Relaxed structures: ZrCuPb

Biaxial strain was applied to ZrCuPb in the (0001) plane. Positive strain is tensile. The atoms and the rest of the lattice relaxed, so that the only stress is the imposed one.

ZrCuPb (P63/mmc), unstable to distortion according to a learned potential, relaxed in PBE (GPAW):
{"group": "P6_3/mmc", "cell": {"a": 4.59, "c": 6.507}, "sites": [["Cu", "2c", "1/3", "2/3", 0.25], ["Pb", "2d", "1/3", "2/3", 0.75], ["Zr", "2a", 0, 0, 0]]}

ZrCuPb (P63/mmc), -1.2% biaxial strain in the (0001) plane, relaxed in PBE (GPAW):
{"group": "P6_3/mmc", "cell": {"a": 4.535, "c": 6.58}, "sites": [["Cu", "2c", "1/3", "2/3", 0.25], ["Pb", "2d", "1/3", "2/3", 0.75], ["Zr", "2a", 0, 0, 0]]}

ZrCuPb (P63/mmc), +1.2% biaxial strain in the (0001) plane, relaxed in PBE (GPAW):
{"group": "P6_3/mmc", "cell": {"a": 4.645, "c": 6.436}, "sites": [["Cu", "2c", "1/3", "2/3", 0.25], ["Pb", "2d", "1/3", "2/3", 0.75], ["Zr", "2a", 0, 0, 0]]}

ZrCuPb (P63/mmc), +2.4% biaxial strain in the (0001) plane, relaxed in PBE (GPAW):
{"group": "P6_3/mmc", "cell": {"a": 4.7, "c": 6.37}, "sites": [["Cu", "2c", "1/3", "2/3", 0.25], ["Pb", "2d", "1/3", "2/3", 0.75], ["Zr", "2a", 0, 0, 0]]}

ZrCuPb (P63/mmc), +2.4% biaxial strain in the (0001) plane, other dimensions held, relaxed in PBE (GPAW):
{"group": "P6_3/mmc", "cell": {"a": 4.7, "c": 6.507}, "sites": [["Cu", "2c", "1/3", "2/3", 0.25], ["Pb", "2d", "1/3", "2/3", 0.75], ["Zr", "2a", 0, 0, 0]]}
